Relaxed structures: PdNi3Ge4

A uniaxial stress strained PdNi3Ge4 along [010]. Positive strain is tensile. Indices refer to the conventional cell of the ordered crystal (Pm). The atoms and the rest of the lattice relaxed, so that the only stress is the imposed one.

PdNi3Ge4 (Pm), +1% uniaxial strain along [010], relaxed in PBE (VASP):
{"group": "Pm", "cell": {"a": 5.487, "b": 3.554, "c": 5.955, "beta": 90.22}, "sites": [["Ge", "1a", 0.1861, 0, 0.3982], ["Ge", "1a", 0.6944, 0, 0.096], ["Ge", "1b", 0.2981, 0.5, 0.9251], ["Ge", "1b", 0.8267, 0.5, 0.5807], ["Ni", "1a", 0.0033, 0, 0.8141], ["Ni", "1b", 0.4978, 0.5, 0.3046], ["Ni", "1b", 0.9891, 0.5, 0.1929], ["Pd", "1a", 0.5044, 0, 0.6885]]}

PdNi3Ge4 (Pm), +2% uniaxial strain along [010], relaxed in PBE (VASP):
{"group": "Pm", "cell": {"a": 5.467, "b": 3.59, "c": 5.932, "beta": 90.2}, "sites": [["Ge", "1a", 0.1858, 0, 0.3965], ["Ge", "1a", 0.6944, 0, 0.0979], ["Ge", "1b", 0.2984, 0.5, 0.9233], ["Ge", "1b", 0.8267, 0.5, 0.5824], ["Ni", "1a", 0.0037, 0, 0.814], ["Ni", "1b", 0.4974, 0.5, 0.3045], ["Ni", "1b", 0.9889, 0.5, 0.1931], ["Pd", "1a", 0.5047, 0, 0.6883]]}

PdNi3Ge4 (Pm), +3% uniaxial strain along [010], relaxed in PBE (VASP):
{"group": "Pm", "cell": {"a": 5.447, "b": 3.625, "c": 5.907, "beta": 90.18}, "sites": [["Ge", "1a", 0.1853, 0, 0.3948], ["Ge", "1a", 0.6944, 0, 0.0998], ["Ge", "1b", 0.2985, 0.5, 0.9213], ["Ge", "1b", 0.8267, 0.5, 0.5842], ["Ni", "1a", 0.0042, 0, 0.814], ["Ni", "1b", 0.497, 0.5, 0.3043], ["Ni", "1b", 0.9887, 0.5, 0.1933], ["Pd", "1a", 0.5051, 0, 0.6883]]}

PdNi3Ge4 (Pm), +3% uniaxial strain along [010], other dimensions held, relaxed in PBE (VASP):
{"group": "Pm", "cell": {"a": 5.505, "b": 3.625, "c": 5.98, "beta": 90.24}, "sites": [["Ge", "1a", 0.1875, 0, 0.3964], ["Ge", "1a", 0.6962, 0, 0.098], ["Ge", "1b", 0.2964, 0.5, 0.9227], ["Ge", "1b", 0.8248, 0.5, 0.5825], ["Ni", "1a", 0.0025, 0, 0.8129], ["Ni", "1b", 0.4987, 0.5, 0.3029], ["Ni", "1b", 0.9903, 0.5, 0.1949], ["Pd", "1a", 0.5036, 0, 0.6897]]}
